Computed properties of ScNbO4 (Pc)

This crystal was modelled from ScTaO4 (Pc; itself made from HfO2 by substitution) by replacing Ta by Nb.

Structure relaxed by PBEsol in the program Quantum ESPRESSO. Also run on that structure: G0W0@PBE (VASP) and r2SCAN (GPAW).

Computing times, on virtual CPUs of a shared server
Method | k-points | One run
PBEsol (Quantum ESPRESSO) | 5×5×5 | 2.6 min on 4 CPUs
r2SCAN (GPAW) | 5×5×5 | not given
HSE06 (VASP) | 3×3×3 | not given
G0W0@PBE (VASP) | 3×2×2 | not given
One run is the wall time to compute the 12-atom cell from scratch, at fixed geometry with those k-points, plus any analysis of its bands, orbitals and charges, which differs between methods.

The G0W0@PBE k-mesh misses a band edge, which was reached by a step of 0.13 eV along the PBEsol bands.

The crystal is monoclinic (Pc). Its primitive cell in POSCAR format:
ScNbO4
1.0
-4.9899 0 -0.0142
0 5.0698 0
0.8438 0 -5.0878
O Sc Nb
8 2 2
Direct
0.5637 0.4834 0.0296
0.4578 0.9993 0.4764
0.4578 0.0007 0.9764
0.5637 0.5166 0.5296
0.9188 0.0841 0.6642
0.056 0.6012 0.834
0.056 0.3988 0.334
0.9188 0.9159 0.1642
0.2794 0.7073 0.2099
0.2794 0.2927 0.7099
0.7244 0.207 0.2859
0.7244 0.793 0.7859

Property | Method and value
Band gap (eV) | PBEsol gives 2.69, G0W0@PBE gives 4.04, r2SCAN gives 3.14
Formation energy (eV/atom) | PBEsol gives −3.170
Volume per atom (Å³) | PBEsol gives 10.73
Harmonic-mean electron mass (m_e) | PBEsol gives 1.621
Harmonic-mean hole mass (m_e) | PBEsol gives 3.56

In PBEsol the gap is indirect; the valence edge is mainly O p; the conduction edge is mainly Nb d. PBE in the program VASP disagrees on the harmonic-mean hole mass, giving 2.30 m_e. The machine-learned potential MACE-MPA-0 has no result, as it relaxes the crystal to another structure.